Relaxed structures: La2CoRhO6

Films of La2CoRhO6 with (11-20) faces were cut to different thicknesses. Each has the bulk's composition, and bare surfaces. The in-plane lattice was held at the bulk's, and all atoms relaxed.

La2CoRhO6 (R-3), spin-polarized, relaxed in PBEsol:
{"group": "R-3", "cell": {"a": 5.6, "c": 13.075}, "sites": [["Co", "3a", 0, 0, 0], ["La", "6c", 0, 0, 0.25], ["O", "18f", 0.0037, 0.4252, 0.7501], ["Rh", "3b", 0, 0, 0.5]]}

The (11-20) surface of La2CoRhO6 (R-3), 5.6 Å film, spin-polarized, relaxed in r2SCAN:
20
Lattice="5.4889 0.0292 0 -0.3152 7.8523 0 0 0 18.2024" pbc="T T F"
O 4.056 3.816 6.704
O 0.792 0.018 6.757
O 2.325 5.798 7.303
La 5.065 5.829 7.498
La 5.205 1.879 7.688
Co 2.603 3.942 7.764
Rh 2.127 7.705 7.878
O 2.706 1.968 8.118
O 0.89 3.941 8.475
O 3.998 7.509 8.781
O 3.763 4.314 9.421
O 1.382 7.852 9.727
O 5.37 2.002 10.084
Rh 0.145 4.088 10.325
Co 5.473 0.029 10.438
La 2.871 2.091 10.515
La 2.695 5.993 10.705
O -0.054 5.995 10.9
O 1.795 3.923 11.446
O 4.019 0.154 11.498

The (11-20) surface of La2CoRhO6 (R-3), 5.6 Å film, spin-polarized, relaxed in PBEsol:
20
Lattice="5.4268 0.0001 0 -0.353 7.7904 0 0 0 18.2024" pbc="T T F"
O 4.016 3.742 6.709
O 0.463 7.779 6.772
O 2.32 5.73 7.318
La 4.992 5.733 7.509
La 5.146 1.821 7.69
Co 2.572 3.9 7.781
Rh 2.081 7.612 7.906
O 2.686 1.92 8.136
O 0.874 3.878 8.432
O 3.931 7.422 8.794
O 3.68 4.264 9.409
O 1.662 0.017 9.77
O 5.278 1.975 10.067
Rh 0.102 4.073 10.296
Co 5.039 7.786 10.421
La 2.818 2.074 10.512
La 2.618 5.953 10.693
O -0.136 5.955 10.885
O 1.721 3.906 11.431
O 3.948 0.153 11.494

The (11-20) surface of La2CoRhO6 (R-3), 8.4 Å film, spin-polarized, relaxed in r2SCAN:
30
Lattice="5.4889 0.0292 0 -0.3152 7.8523 0 0 0 21.0027" pbc="T T F"
O 0.844 0.043 6.671
O 4.29 3.814 6.76
O 2.454 5.86 7.36
La 5.216 5.94 7.632
Co 2.75 4.041 7.698
Rh 2.229 7.82 7.705
La -0.067 1.932 7.758
O 2.444 1.993 8.006
O 0.943 4.201 8.777
O 4.01 7.719 8.784
O 1.329 7.651 9.432
O 3.619 4.056 9.464
O 0.023 1.937 10.2
La 2.648 2.004 10.441
Co 0 0 10.501
Rh -0.158 3.926 10.501
La 2.526 5.878 10.562
O 5.151 5.944 10.803
O 1.555 3.826 11.539
O 3.845 0.231 11.57
O 1.163 0.163 12.218
O 4.231 3.68 12.226
O 2.73 5.888 12.996
La 5.241 5.95 13.245
Rh 2.945 0.062 13.297
Co 2.424 3.841 13.305
La -0.042 1.942 13.37
O 2.719 2.021 13.643
O 0.883 4.068 14.242
O 4.33 7.839 14.332

The (11-20) surface of La2CoRhO6 (R-3), 8.4 Å film, spin-polarized, relaxed in PBEsol (doubtful):
30
Lattice="5.4268 0.0001 0 -0.353 7.7904 0 0 0 21.0027" pbc="T T F"
O 0.409 7.735 6.688
O 4.041 3.676 6.826
O 2.413 5.701 7.283
La 4.957 5.751 7.57
La 5.234 1.812 7.735
Rh 2.088 7.61 7.732
Co 2.534 3.881 7.827
O 2.355 1.941 8.044
O 0.853 4.111 8.718
O 3.862 7.48 8.815
O 3.556 4.15 9.468
O 1.225 7.696 9.499
O 5.193 1.92 10.097
La 2.65 1.918 10.448
Co 0 0 10.501
Rh -0.177 3.895 10.501
La 2.424 5.872 10.555
O -0.119 5.871 10.906
O 3.848 0.094 11.504
O 1.518 3.641 11.535
O 1.212 0.311 12.187
O 4.221 3.679 12.285
O 2.719 5.85 12.958
Co 2.54 3.909 13.175
Rh 2.986 0.18 13.27
La -0.161 5.979 13.268
La 0.117 2.04 13.433
O 2.661 2.089 13.72
O 1.033 4.114 14.177
O 4.664 0.055 14.315

The (11-20) surface of La2CoRhO6 (R-3), 11.2 Å film, spin-polarized, relaxed in r2SCAN:
40
Lattice="5.4889 0.0292 0 -0.3152 7.8523 0 0 0 23.803" pbc="T T F"
O 0.852 0.042 6.659
O 4.321 3.81 6.759
O 2.466 5.849 7.355
La 5.24 5.932 7.615
La -0.047 1.937 7.738
Co 2.772 4.04 7.7
Rh 2.237 7.816 7.707
O 2.45 1.995 8.006
O 0.967 4.222 8.799
O 4.023 7.714 8.771
O 1.322 7.63 9.421
O 3.616 4.046 9.474
O 0.039 1.931 10.182
Co 5.429 0.034 10.463
La 2.625 1.999 10.455
Rh -0.152 3.925 10.5
La 2.502 5.863 10.551
O 5.111 5.948 10.785
O 3.809 0.262 11.59
O 1.53 3.808 11.636
O 1.057 0.132 12.167
O 4.267 3.708 12.213
O 2.65 5.875 13.018
Rh 2.739 0.016 13.303
La -0.038 1.942 13.348
Co 2.647 3.936 13.34
La -0.231 5.93 13.252
O 2.547 2.01 13.621
O 4.144 7.776 14.329
O 0.95 4.163 14.382
O 3.737 4.108 15.032
O 1.305 7.571 15.004
O 0.137 1.946 15.798
La 2.634 2.004 16.065
Rh 0.035 3.977 16.096
Co 4.989 7.782 16.103
La 2.52 5.89 16.188
O -0.195 5.944 16.448
O 3.755 0.16 17.044
O 1.734 3.899 17.144

The (11-20) surface of La2CoRhO6 (R-3), 11.2 Å film, spin-polarized, relaxed in PBEsol (doubtful):
40
Lattice="5.4268 0.0001 0 -0.353 7.7904 0 0 0 23.803" pbc="T T F"
O 0.401 7.734 6.712
O 4.046 3.664 6.821
O 2.407 5.695 7.276
La 4.95 5.743 7.577
Rh 2.087 7.603 7.747
La 5.223 1.806 7.757
Co 2.535 3.866 7.804
O 2.371 1.922 8.063
O 0.864 4.08 8.678
O 3.842 7.454 8.847
O 3.537 4.136 9.457
O 1.215 7.692 9.517
O 5.16 1.895 10.126
La 2.616 1.92 10.499
Rh -0.173 3.874 10.456
Co 5.028 7.756 10.493
La 2.399 5.861 10.562
O -0.164 5.85 10.845
O 3.776 0.124 11.643
O 1.452 3.601 11.63
O 1.085 0.294 12.173
O 4.187 3.771 12.16
O 2.348 5.835 12.958
La -0.215 5.824 13.241
Rh 2.71 0.021 13.347
La -0.079 1.976 13.304
Co 2.582 3.93 13.31
O 2.804 2 13.677
O 0.969 3.993 14.286
O 4.074 7.55 14.346
O 3.768 4.232 14.957
O 1.32 7.606 15.125
O 0.166 1.973 15.74
Co 0.001 0.03 15.999
La 2.741 2.089 16.046
Rh 0.097 4.083 16.056
La 2.661 5.943 16.226
O -0.223 5.991 16.527
O 3.917 0.231 16.982
O 1.783 3.951 17.091
